Relaxed structures: AlGaP2

One point defect at a time was put into AlGaP2: Ga-on-P antisite; Ga vacancy; H interstitial. The perfect cell has 32 atoms. Its lattice was held, and the atoms relaxed.

A neutral Ga-on-P antisite in AlGaP2 (P-4m2), 32-atom cell, spin-polarized, relaxed in PBE (VASP):
{"group": "Fmm2", "cell": {"a": 15.583, "b": 15.583, "c": 11.003}, "sites": [["Al", "8c", 0, 0.1241, 0.6263], ["Al", "8c", 0, 0.1321, 0.1322], ["Al", "16e", 0.2498, 0.1251, 0.6234], ["Ga", "4a", 0, 0, 0.9947], ["Ga", "8d", 0.1229, 0, 0.3751], ["Ga", "8d", 0.1309, 0, 0.8749], ["Ga", "16e", 0.1258, 0.2492, 0.8749], ["P", "4a", 0, 0, 0.5012], ["P", "8b", 0.25, 0.25, 0.0003], ["P", "8c", 0, 0.2483, 0.4992], ["P", "8d", 0.2459, 0, 0.5002], ["P", "16e", 0.1261, 0.1254, 0.7483], ["P", "16e", 0.1262, 0.1252, 0.2504]]}

A neutral Ga vacancy in AlGaP2 (P-4m2), 32-atom cell, spin-polarized, relaxed in PBE (VASP):
{"group": "I-42m", "cell": {"a": 11.019, "c": 11.003}, "sites": [["Al", "16j", 0.0003, 0.2479, 0.2524], ["Ga", "2a", 0, 0, 0], ["Ga", "4c", 0, 0.5, 0], ["Ga", "8i", 0.2481, 0.2481, 0.4995], ["P", "8i", 0.1226, 0.1226, 0.3778], ["P", "8i", 0.1252, 0.1252, 0.874], ["P", "16j", 0.125, 0.3742, 0.1261]]}

A neutral H interstitial in AlGaP2 (P-4m2), 32-atom cell, spin-polarized, relaxed in PBE (VASP):
33
Lattice="0 -7.7914 5.5015 7.7914 0 5.5015 0 7.7914 5.5015" pbc="T T T"
P 1.948 -0.015 1.392
Ga 1.948 -1.928 2.784
Ga 1.948 1.878 2.798
P 0 -1.911 4.162
P 3.896 -1.911 4.162
P 0.001 1.984 4.159
P 3.895 1.984 4.159
Al 3.906 0.038 5.529
Al 7.783 0.054 5.546
Al 0.004 3.927 5.535
Al 3.892 3.927 5.535
P 1.948 -4.232 6.63
P 5.843 -3.858 6.895
P 5.843 0.042 6.896
P 1.948 0.103 6.882
P 1.948 3.945 6.892
H 1.948 -3.001 7.525
Ga 5.832 -5.813 8.265
Ga 5.853 -1.902 8.267
Ga 1.948 2.02 8.275
Ga 5.855 1.978 8.265
Ga 1.948 -1.546 8.55
P 7.771 -5.835 9.623
P 3.916 1.956 9.623
P 3.952 -1.889 9.714
P 7.735 5.902 9.714
Al 7.723 -3.899 10.953
Al 7.781 0.038 11.03
Al 3.905 0.054 11.047
Al 3.964 3.892 10.953
P 5.844 -3.858 12.396
P 5.844 0.042 12.398
Ga 5.835 -1.902 13.769
